Relaxed structures: Si2SSe3

In Si2SSe3, one Se atom in 24 (site 1 of 3) was replaced by Te or I. All runs used one cell of 48 atoms, in which the atoms and the lattice relaxed.

Si2SSe3 (Cm), relaxed in r2SCAN+D4 (our DFT code):
{"group": "Cm", "cell": {"a": 11.43, "b": 5.758, "c": 5.842, "beta": 120.44}, "sites": [["S", "2a", 0.112, 0, 0.3106], ["Se", "2a", 0.1262, 0.5, 0.9146], ["Se", "2a", 0.3769, 0.5, 0.6563], ["Se", "2a", 0.379, 0, 0.1002], ["Si", "4b", 0.0001, 0.2467, 0.0007]]}

Te substituting for Se (site 1 of 3) in Si2SSe3 (Cm), 1 in 24, relaxed in HSE06+D3 (VASP):
48
Lattice="-5.7557 0 10.0603 0 -11.5567 0 11.9245 5.7784 0.2625" pbc="T T T"
Si 0 -7.193 0.05
Si 5.948 -7.242 0.131
Si 0 -4.364 0.05
Si 5.948 -4.315 0.131
Si 5.955 -1.463 0.151
Si 5.955 1.463 0.151
Se 4.266 -5.778 0.578
Se 4.279 0 0.623
Se 10.251 -2.868 0.796
Se 10.251 2.868 0.796
S 0.378 0 1.483
S 0.391 -5.778 1.596
S 6.326 -2.9 1.684
S 6.326 2.9 1.684
Se 2.617 -8.706 3.434
Se 2.617 -2.851 3.434
Se 8.639 -5.778 3.596
Se 8.599 0 3.61
Se -1.167 -8.649 4.632
Se 4.735 -5.778 4.611
Se -1.167 -2.907 4.632
Se 4.785 0 4.763
Si -2.839 -10.131 5.044
Si -2.839 -1.425 5.044
Si -2.869 -7.204 5.056
Si 3.068 -7.243 5.109
Si -2.869 -4.353 5.056
Si 3.068 -4.313 5.109
Si 3.091 -1.462 5.168
Si 3.091 1.462 5.168
Se 1.408 -5.778 5.628
Se 1.433 0 5.699
Se 7.402 -2.907 5.808
Se 7.402 2.907 5.808
S -2.479 -5.778 6.595
S -2.405 0 6.571
S 3.498 -2.921 6.671
S 3.498 2.921 6.671
Te 5.678 -5.778 8.346
Se -0.214 -8.68 8.482
Se -0.214 -2.877 8.482
Se 5.731 0 8.654
Se -4.054 -8.634 9.696
Se -4.054 -2.922 9.696
Se 1.887 -5.778 9.803
Se 1.897 0 9.833
Si 6.16 -4.317 10.297
Si 6.16 4.317 10.297

Te substituting for Se (site 1 of 3) in Si2SSe3 (Cm), 1 in 24, relaxed in rVV10 (our DFT code):
48
Lattice="-5.7729 0 10.0644 0 -11.7081 0 11.308 5.854 -0.1104" pbc="T T T"
Si 5.642 -7.338 -0.055
Si 5.642 -4.37 -0.055
Si 5.649 -1.483 -0.025
Si 5.649 1.483 -0.025
Si -0.002 -7.286 0.052
Si -0.002 -4.422 0.052
Se 3.93 -5.854 0.433
Se 9.608 -2.911 0.474
Se 3.946 0 0.501
Se 9.608 2.911 0.474
S 6.002 -2.943 1.54
S 0.361 0 1.546
S 6.002 2.943 1.54
S 0.364 -5.854 1.635
Se 2.338 -8.836 3.202
Se 8.043 -5.854 3.173
Se 2.338 -2.872 3.202
Se 8.007 0 3.191
Se 4.422 -5.854 4.334
Se 4.501 0 4.548
Se -1.156 -8.76 4.582
Se -1.156 -2.948 4.582
Si 2.74 -7.341 4.916
Si 2.74 -4.368 4.916
Si -2.854 -10.265 5.045
Si 2.776 -1.48 4.998
Si -2.854 -1.443 5.045
Si 2.776 1.48 4.998
Si -2.888 -7.297 5.062
Si -2.888 -4.411 5.062
Se 1.054 -5.854 5.489
Se 6.737 -2.949 5.482
Se 6.737 2.949 5.482
Se 1.089 0 5.575
S 3.151 -2.971 6.529
S 3.151 2.971 6.529
S -2.524 -5.854 6.64
S -2.438 0 6.608
Te 5.117 -5.854 7.941
Se 5.127 0 8.237
Se -0.505 -8.8 8.256
Se -0.505 -2.908 8.256
Se -4.041 -8.74 9.645
Se 1.59 -5.854 9.558
Se -4.041 -2.968 9.645
Se 1.601 0 9.599
Si 5.536 -4.376 9.949
Si 5.536 4.376 9.949

Te substituting for Se (site 1 of 3) in Si2SSe3 (Cm), 1 in 24, relaxed in r2SCAN+D3(BJ) (our DFT code):
48
Lattice="-5.7821 0 10.0867 0 -11.5277 0 11.4002 5.7639 -0.068" pbc="T T T"
Si 5.686 -7.224 -0.029
Si 5.686 -4.304 -0.029
Si 5.692 -1.459 -0.01
Si 5.692 1.459 -0.01
Si 0 -7.174 0.051
Si 0 -4.354 0.051
Se 4.001 -5.764 0.443
Se 9.727 -2.864 0.494
Se 4.013 0 0.491
Se 9.727 2.864 0.494
S 6.046 -2.892 1.541
S 0.36 0 1.519
S 6.046 2.892 1.541
S 0.37 -5.764 1.615
Se 2.374 -8.688 3.262
Se 8.129 -5.764 3.262
Se 2.374 -2.84 3.262
Se 8.096 0 3.275
Se 4.446 -5.764 4.397
Se -1.184 -8.628 4.611
Se -1.184 -2.899 4.611
Se 4.511 0 4.58
Si 2.787 -7.226 4.952
Si 2.787 -4.302 4.952
Si 2.814 -1.457 5.016
Si 2.814 1.457 5.016
Si -2.857 -10.106 5.058
Si -2.887 -7.185 5.07
Si -2.887 -4.342 5.07
Si -2.857 -1.421 5.058
Se 1.128 -5.764 5.508
Se 6.855 -2.9 5.515
Se 6.855 2.9 5.515
Se 1.152 0 5.569
S 3.197 -2.915 6.537
S 3.197 2.915 6.537
S -2.52 -5.764 6.629
S -2.444 0 6.604
Te 5.189 -5.764 8.035
Se -0.474 -8.658 8.332
Se -0.474 -2.87 8.332
Se 5.209 0 8.333
Se 1.599 -5.764 9.63
Se -4.077 -8.608 9.685
Se -4.077 -2.919 9.685
Se 1.607 0 9.654
Si 5.617 -4.307 10.008
Si 5.617 4.307 10.008

Te substituting for Se (site 1 of 3) in Si2SSe3 (Cm), 1 in 24, relaxed in r2SCAN+D4 (our DFT code):
48
Lattice="-5.8236 0 10.1638 0 -11.5429 0 11.4673 5.7715 -0.0769" pbc="T T T"
Si 5.719 -7.233 -0.036
Si 5.719 -4.309 -0.036
Si 5.725 -1.461 -0.016
Si 5.725 1.461 -0.016
Si 0 -7.184 0.052
Si 0 -4.359 0.052
Se 4.034 -5.771 0.439
Se 9.795 -2.869 0.484
Se 4.047 0 0.486
Se 9.795 2.869 0.484
S 6.081 -2.896 1.534
S 0.362 0 1.515
S 6.081 2.896 1.534
S 0.37 -5.771 1.615
Se 2.383 -8.7 3.298
Se 8.173 -5.771 3.291
Se 2.383 -2.843 3.298
Se 8.138 0 3.305
Se 4.46 -5.771 4.436
Se 4.524 0 4.619
Se -1.205 -8.639 4.651
Se -1.205 -2.904 4.651
Si 2.8 -7.236 4.986
Si 2.8 -4.307 4.986
Si -2.877 -10.12 5.095
Si -2.908 -7.195 5.108
Si -2.908 -4.348 5.108
Si 2.827 -1.459 5.051
Si -2.877 -1.423 5.095
Si 2.827 1.459 5.051
Se 1.142 -5.771 5.54
Se 6.903 -2.904 5.545
Se 6.903 2.904 5.545
Se 1.166 0 5.606
S 3.212 -2.92 6.569
S -2.462 0 6.64
S 3.212 2.92 6.569
S -2.538 -5.771 6.664
Te 5.214 -5.771 8.101
Se -0.486 -8.67 8.404
Se -0.486 -2.873 8.404
Se 5.231 0 8.405
Se 1.59 -5.771 9.703
Se 1.599 0 9.73
Se -4.117 -8.618 9.767
Se -4.117 -2.924 9.767
Si 5.644 -4.312 10.073
Si 5.644 4.312 10.073

Te substituting for Se (site 1 of 3) in Si2SSe3 (Cm), 1 in 24, relaxed in LDA (CP2K) (doubtful: it relaxed to a cell whose proportions differ from the given one's by over 8%):
48
Lattice="-5.8206 0 10.1241 0 -11.4992 0 10.8764 5.7496 -0.4124" pbc="T T T"
Si 5.434 -7.207 -0.206
Si 5.434 -4.292 -0.206
Si 5.439 -1.456 -0.177
Si 5.439 1.456 -0.177
Si 0.003 -7.156 0.052
Si 0.003 -4.344 0.052
Se 9.226 -2.863 0.191
Se 9.226 2.863 0.191
Se 3.766 -5.75 0.321
Se 3.778 0 0.378
S 5.772 -2.89 1.368
S 5.772 2.89 1.368
S 0.339 0 1.531
S 0.339 -5.75 1.618
Se 7.612 -5.75 2.924
Se 7.575 0 2.946
Se 2.121 -8.684 3.107
Se 2.121 -2.815 3.107
Se 4.131 -5.75 4.181
Se 4.216 0 4.402
Se -1.228 -8.605 4.581
Se -1.228 -2.894 4.581
Si 2.49 -7.209 4.79
Si 2.49 -4.29 4.79
Si 2.53 -1.453 4.881
Si 2.53 1.453 4.881
Si -2.887 -10.082 5.073
Si -2.918 -7.167 5.093
Si -2.918 -4.332 5.093
Si -2.887 -1.418 5.073
Se 6.315 -2.896 5.231
Se 6.315 2.896 5.231
Se 0.845 -5.75 5.382
Se 0.886 0 5.482
S 2.877 -2.924 6.39
S 2.877 2.924 6.39
S -2.507 0 6.621
S -2.579 -5.75 6.652
Te 4.697 -5.75 7.729
Se 4.679 0 8.023
Se -0.742 -8.643 8.194
Se -0.742 -2.856 8.194
Se 1.293 -5.75 9.429
Se 1.303 0 9.472
Se -4.12 -8.58 9.676
Se -4.12 -2.919 9.676
Si -5.808 -10.047 10.121
Si -5.808 -1.452 10.121

I substituting for Se (site 1 of 3) in Si2SSe3 (Cm), 1 in 24, spin-polarized, relaxed in HSE06+D3 (VASP):
48
Lattice="-5.7229 0 10.0459 0 -11.5782 0 11.9297 5.7891 0.302" pbc="T T T"
Si 0.018 -7.194 0.044
Si 0.018 -4.385 0.044
Si 0.015 -10.063 0.066
Si 0.015 -1.515 0.066
Si 5.967 -7.256 0.157
Si 5.967 -4.322 0.157
Si 5.969 -1.465 0.157
Si 5.969 1.465 0.157
Se 4.292 -5.789 0.618
Se 4.295 0 0.63
Se 10.26 -2.828 0.869
Se 10.26 2.828 0.869
S 0.395 0 1.529
S 0.429 -5.789 1.591
S 6.353 -2.894 1.697
S 6.353 2.894 1.697
Se 2.635 -8.695 3.429
Se 2.635 -2.883 3.429
Se 8.638 -5.789 3.637
Se 8.641 0 3.63
Se -1.159 -8.682 4.637
Se -1.159 -2.896 4.637
Se 4.757 -5.789 4.678
Se 4.775 0 4.752
Si -2.848 -10.148 5.044
Si -2.85 -7.217 5.04
Si -2.85 -4.362 5.04
Si -2.848 -1.43 5.044
Si 3.079 -7.26 5.13
Si 3.079 -4.318 5.13
Si 3.082 -1.465 5.146
Si 3.082 1.465 5.146
Se 1.421 -5.789 5.645
Se 1.414 0 5.642
Se 7.41 -2.894 5.832
Se 7.41 2.894 5.832
S -2.457 -5.789 6.577
S -2.439 0 6.577
S 3.488 -2.9 6.672
S 3.488 2.9 6.672
I 5.674 -5.789 8.277
Se -0.177 -8.685 8.488
Se -0.177 -2.893 8.488
Se 5.778 0 8.67
Se -3.994 -8.627 9.686
Se -3.994 -2.951 9.686
Se 1.938 -5.789 9.817
Se 1.94 0 9.81

I substituting for Se (site 1 of 3) in Si2SSe3 (Cm), 1 in 24, spin-polarized, relaxed in rVV10 (our DFT code):
48
Lattice="-5.7 0 9.9822 0 -11.7174 0 11.3298 5.8587 -0.0141" pbc="T T T"
Si 0.009 -7.283 0.022
Si 5.668 -7.346 -0.003
Si 0.009 -4.435 0.022
Si 5.668 -4.372 -0.003
Si 5.668 -1.484 0.007
Si 5.668 1.484 0.007
Si 0.025 -10.183 0.114
Si 0.025 -1.535 0.114
Se 3.956 -5.859 0.487
Se 3.962 0 0.528
Se 9.616 -2.868 0.587
Se 9.616 2.868 0.587
S 0.397 -5.859 1.603
S 6.04 -2.933 1.579
S 0.383 0 1.619
S 6.04 2.933 1.579
Se 2.383 -8.811 3.192
Se 8.078 -5.859 3.239
Se 2.383 -2.906 3.192
Se 8.077 0 3.23
Se 4.494 -5.859 4.417
Se 4.523 0 4.534
Se -1.124 -8.784 4.558
Se -1.124 -2.933 4.558
Si 2.788 -7.35 4.937
Si 2.788 -4.367 4.937
Si -2.841 -10.271 5.014
Si -2.849 -7.302 5.009
Si -2.849 -4.416 5.009
Si 2.794 -1.481 4.97
Si -2.841 -1.447 5.014
Si 2.794 1.481 4.97
Se 1.101 -5.859 5.498
Se 6.78 -2.932 5.526
Se 1.089 0 5.502
Se 6.78 2.932 5.526
S 3.181 -2.941 6.526
S 3.181 2.941 6.526
S -2.475 -5.859 6.586
S -2.444 0 6.584
I 5.181 -5.859 7.9
Se -0.43 -8.796 8.219
Se -0.43 -2.922 8.219
Se 5.224 0 8.218
Se 1.694 -5.859 9.547
Se 1.692 0 9.544
Se -3.938 -8.736 9.57
Se -3.938 -2.982 9.57

I substituting for Se (site 1 of 3) in Si2SSe3 (Cm), 1 in 24, spin-polarized, relaxed in r2SCAN+D3(BJ) (our DFT code):
48
Lattice="-5.7282 0 10.0445 0 -11.5476 0 11.4192 5.7738 0.0049" pbc="T T T"
Si 0.02 -7.174 0.039
Si 5.716 -7.238 0.009
Si 0.02 -4.373 0.039
Si 5.716 -4.31 0.009
Si 5.713 -1.462 0.014
Si 5.713 1.462 0.014
Si 0.017 -10.031 0.094
Si 0.017 -1.517 0.094
Se 4.034 -5.774 0.483
Se 4.034 0 0.511
Se 9.743 -2.815 0.599
Se 9.743 2.815 0.599
S 0.417 -5.774 1.602
S 6.079 -2.888 1.57
S 0.371 0 1.574
S 6.079 2.888 1.57
Se 2.403 -8.677 3.26
Se 8.156 -5.774 3.323
Se 2.403 -2.871 3.26
Se 8.157 0 3.313
Se 4.491 -5.774 4.467
Se -1.164 -8.657 4.606
Se -1.164 -2.891 4.606
Se 4.517 0 4.577
Si -2.853 -10.122 5.045
Si -2.861 -7.197 5.04
Si 2.817 -7.243 4.975
Si -2.861 -4.351 5.04
Si 2.817 -4.305 4.975
Si 2.819 -1.46 4.998
Si -2.853 -1.426 5.045
Si 2.819 1.46 4.998
Se 1.16 -5.774 5.523
Se 1.145 0 5.515
Se 6.886 -2.889 5.555
Se 6.886 2.889 5.555
S 3.21 -2.893 6.538
S 3.21 2.893 6.538
S -2.491 -5.774 6.596
S -2.46 0 6.596
I 5.231 -5.774 7.985
Se -0.407 -8.664 8.323
Se -0.407 -2.884 8.323
Se 5.29 0 8.35
Se -3.997 -8.608 9.648
Se 1.685 -5.774 9.639
Se -3.997 -2.939 9.648
Se 1.679 0 9.63

I substituting for Se (site 1 of 3) in Si2SSe3 (Cm), 1 in 24, spin-polarized, relaxed in r2SCAN+D4 (our DFT code):
48
Lattice="-5.7621 0 10.1162 0 -11.5632 0 11.4861 5.7816 0.0049" pbc="T T T"
Si 0.019 -7.184 0.043
Si 5.746 -7.248 0.009
Si 0.019 -4.38 0.043
Si 5.746 -4.316 0.009
Si 5.744 -1.464 0.013
Si 5.744 1.464 0.013
Si 0.015 -10.044 0.091
Si 0.015 -1.519 0.091
Se 4.065 -5.782 0.483
Se 4.065 0 0.509
Se 9.809 -2.818 0.6
Se 9.809 2.818 0.6
S 0.418 -5.782 1.604
S 6.111 -2.892 1.568
S 0.37 0 1.568
S 6.111 2.892 1.568
Se 2.419 -8.687 3.294
Se 2.419 -2.876 3.294
Se 8.206 -5.782 3.359
Se 8.207 0 3.35
Se 4.511 -5.782 4.508
Se -1.179 -8.669 4.646
Se -1.179 -2.894 4.646
Se 4.535 0 4.612
Si 2.836 -7.252 5.01
Si 2.836 -4.311 5.01
Si 2.837 -1.462 5.03
Si 2.837 1.462 5.03
Si -2.868 -10.135 5.081
Si -2.875 -7.207 5.076
Si -2.875 -4.356 5.076
Si -2.868 -1.428 5.081
Se 1.163 0 5.546
Se 1.179 -5.782 5.558
Se 6.939 -2.893 5.591
Se 6.939 2.893 5.591
S -2.504 -5.782 6.631
S 3.229 -2.896 6.57
S -2.475 0 6.63
S 3.229 2.896 6.57
I 5.257 -5.782 8.05
Se -0.412 -8.676 8.396
Se -0.412 -2.888 8.396
Se 5.321 0 8.426
Se -4.032 -8.619 9.726
Se 1.682 -5.782 9.713
Se -4.032 -2.944 9.726
Se 1.677 0 9.706

I substituting for Se (site 1 of 3) in Si2SSe3 (Cm), 1 in 24, spin-polarized, relaxed in LDA (CP2K) (doubtful: it relaxed to a cell whose proportions differ from the given one's by over 8%):
48
Lattice="-5.7358 0 10.0291 0 -11.5028 0 10.8963 5.7514 -0.3025" pbc="T T T"
Si 5.459 -7.211 -0.142
Si 5.459 -4.292 -0.142
Si 5.459 -1.457 -0.139
Si 5.459 1.457 -0.139
Si 0.021 -7.149 0.02
Si 0.021 -4.354 0.02
Si 0.036 -9.993 0.114
Si 0.036 -1.509 0.114
Se 9.236 -2.816 0.317
Se 9.236 2.816 0.317
Se 3.788 -5.751 0.381
Se 3.794 0 0.408
S 5.809 -2.876 1.419
S 5.809 2.876 1.419
S 0.381 -5.751 1.585
S 0.359 0 1.596
Se 7.651 -5.751 2.998
Se 7.646 0 2.993
Se 2.17 -8.642 3.091
Se 2.17 -2.861 3.091
Se 4.217 -5.751 4.291
Se 4.236 0 4.38
Se -1.19 -8.623 4.552
Se -1.19 -2.88 4.552
Si 2.544 -7.216 4.819
Si 2.544 -4.287 4.819
Si 2.545 -1.454 4.838
Si 2.545 1.454 4.838
Si -2.867 -10.083 5.037
Si -2.877 -7.169 5.035
Si -2.877 -4.334 5.035
Si -2.867 -1.42 5.037
Se 6.359 -2.881 5.282
Se 6.359 2.881 5.282
Se 0.898 -5.751 5.399
Se 0.876 0 5.381
S 2.907 -2.881 6.385
S 2.907 2.881 6.385
S -2.531 -5.751 6.594
S -2.502 0 6.591
I 4.771 -5.751 7.697
Se 4.793 0 8.002
Se -0.651 -8.631 8.15
Se -0.651 -2.871 8.15
Se 1.41 -5.751 9.424
Se 1.407 0 9.413
Se -4.002 -8.579 9.588
Se -4.002 -2.924 9.588
